Relaxed structures: YbZn

In YbZn, one Zn atom in 16 was replaced by Li, Al or Au. All runs used one cell of 32 atoms, in which the atoms and the lattice relaxed.

YbZn (Pm-3m), relaxed in r2SCAN:
{"group": "Pm-3m", "cell": {"a": 3.544}, "sites": [["Yb", "1a", 0, 0, 0], ["Zn", "1b", 0.5, 0.5, 0.5]]}

YbZn (Pm-3m), relaxed in PBEsol:
{"group": "Pm-3m", "cell": {"a": 3.506}, "sites": [["Yb", "1a", 0, 0, 0], ["Zn", "1b", 0.5, 0.5, 0.5]]}

YbZn (Pm-3m), relaxed in r2SCAN+D3(BJ):
{"group": "Pm-3m", "cell": {"a": 3.512}, "sites": [["Yb", "1a", 0, 0, 0], ["Zn", "1b", 0.5, 0.5, 0.5]]}

Li substituting for Zn in YbZn (Pm-3m), 1 in 16, relaxed in r2SCAN:
{"group": "Fm-3m", "cell": {"a": 14.218}, "sites": [["Li", "4b", 0, 0, 0.5], ["Yb", "32f", 0.1243, 0.1243, 0.1243], ["Yb", "32f", 0.1277, 0.1277, 0.3723], ["Zn", "4a", 0, 0, 0], ["Zn", "8c", 0.25, 0.25, 0.25], ["Zn", "24d", 0, 0.25, 0.25], ["Zn", "24e", 0, 0, 0.2538]]}

Li substituting for Zn in YbZn (Pm-3m), 1 in 16, relaxed in PBEsol:
{"group": "Fm-3m", "cell": {"a": 14.063}, "sites": [["Li", "4b", 0, 0, 0.5], ["Yb", "32f", 0.1244, 0.1244, 0.1244], ["Yb", "32f", 0.1275, 0.1275, 0.3725], ["Zn", "4a", 0, 0, 0], ["Zn", "8c", 0.25, 0.25, 0.25], ["Zn", "24d", 0, 0.25, 0.25], ["Zn", "24e", 0, 0, 0.2535]]}

Li substituting for Zn in YbZn (Pm-3m), 1 in 16, relaxed in HSE06:
{"group": "Fm-3m", "cell": {"a": 14.807}, "sites": [["Li", "4b", 0, 0, 0.5], ["Yb", "32f", 0.1242, 0.1242, 0.1242], ["Yb", "32f", 0.1276, 0.1276, 0.3724], ["Zn", "4a", 0, 0, 0], ["Zn", "8c", 0.25, 0.25, 0.25], ["Zn", "24d", 0, 0.25, 0.25], ["Zn", "24e", 0, 0, 0.2527]]}

Al substituting for Zn in YbZn (Pm-3m), 1 in 16, relaxed in r2SCAN:
{"group": "Fm-3m", "cell": {"a": 14.197}, "sites": [["Al", "4b", 0, 0, 0.5], ["Yb", "32f", 0.1246, 0.1246, 0.1246], ["Yb", "32f", 0.1263, 0.1263, 0.3737], ["Zn", "4a", 0, 0, 0], ["Zn", "8c", 0.25, 0.25, 0.25], ["Zn", "24d", 0, 0.25, 0.25], ["Zn", "24e", 0, 0, 0.2528]]}

Al substituting for Zn in YbZn (Pm-3m), 1 in 16, relaxed in PBEsol:
{"group": "Fm-3m", "cell": {"a": 14.044}, "sites": [["Al", "4b", 0, 0, 0.5], ["Yb", "32f", 0.1245, 0.1245, 0.1245], ["Yb", "32f", 0.1263, 0.1263, 0.3737], ["Zn", "4a", 0, 0, 0], ["Zn", "8c", 0.25, 0.25, 0.25], ["Zn", "24d", 0, 0.25, 0.25], ["Zn", "24e", 0, 0, 0.2528]]}

Al substituting for Zn in YbZn (Pm-3m), 1 in 16, relaxed in HSE06:
{"group": "Fm-3m", "cell": {"a": 14.75}, "sites": [["Al", "4b", 0, 0, 0.5], ["Yb", "32f", 0.1249, 0.1249, 0.1249], ["Yb", "32f", 0.1256, 0.1256, 0.3744], ["Zn", "4a", 0, 0, 0], ["Zn", "8c", 0.25, 0.25, 0.25], ["Zn", "24d", 0, 0.25, 0.25], ["Zn", "24e", 0, 0, 0.2531]]}

Au substituting for Zn in YbZn (Pm-3m), 1 in 16, relaxed in r2SCAN (doubtful):
{"group": "Fm-3m", "cell": {"a": 14.179}, "sites": [["Au", "4b", 0, 0, 0.5], ["Yb", "32f", 0.1244, 0.1244, 0.3756], ["Yb", "32f", 0.1253, 0.1253, 0.1253], ["Zn", "4a", 0, 0, 0], ["Zn", "8c", 0.25, 0.25, 0.25], ["Zn", "24d", 0, 0.25, 0.25], ["Zn", "24e", 0, 0, 0.2468]]}

Au substituting for Zn in YbZn (Pm-3m), 1 in 16, relaxed in PBEsol:
{"group": "Fm-3m", "cell": {"a": 14.029}, "sites": [["Au", "4b", 0, 0, 0.5], ["Yb", "32f", 0.1245, 0.1245, 0.3755], ["Yb", "32f", 0.1252, 0.1252, 0.1252], ["Zn", "4a", 0, 0, 0], ["Zn", "8c", 0.25, 0.25, 0.25], ["Zn", "24d", 0, 0.25, 0.25], ["Zn", "24e", 0, 0, 0.2474]]}

Au substituting for Zn in YbZn (Pm-3m), 1 in 16, relaxed in r2SCAN+D3(BJ):
{"group": "Fm-3m", "cell": {"a": 14.053}, "sites": [["Au", "4b", 0, 0, 0.5], ["Yb", "32f", 0.1246, 0.1246, 0.3754], ["Yb", "32f", 0.1253, 0.1253, 0.1253], ["Zn", "4a", 0, 0, 0], ["Zn", "8c", 0.25, 0.25, 0.25], ["Zn", "24d", 0, 0.25, 0.25], ["Zn", "24e", 0, 0, 0.247]]}

Au substituting for Zn in YbZn (Pm-3m), 1 in 16, relaxed in HSE06:
{"group": "Fm-3m", "cell": {"a": 14.736}, "sites": [["Au", "4b", 0, 0, 0.5], ["Yb", "32f", 0.1237, 0.1237, 0.3763], ["Yb", "32f", 0.1253, 0.1253, 0.1253], ["Zn", "4a", 0, 0, 0], ["Zn", "8c", 0.25, 0.25, 0.25], ["Zn", "24d", 0, 0.25, 0.25], ["Zn", "24e", 0, 0, 0.2461]]}
